Relaxed structures: Ca2Pb3Sn3

In Ca2Pb3Sn3, a fraction x of the Sn atoms was replaced by Sb. Every composition used one cell of 8 atoms with 3 of these sites, and the atoms and the lattice relaxed.

Ca2Pb3Sn3 (P-4m2), relaxed in PBE (VASP):
{"group": "P-4m2", "cell": {"a": 4.878, "c": 9.746}, "sites": [["Ca", "1a", 0, 0, 0], ["Ca", "1d", 0, 0, 0.5], ["Pb", "1c", 0.5, 0.5, 0.5], ["Pb", "2g", 0, 0.5, 0.2473], ["Sn", "1b", 0.5, 0.5, 0], ["Sn", "2g", 0, 0.5, 0.7531]]}
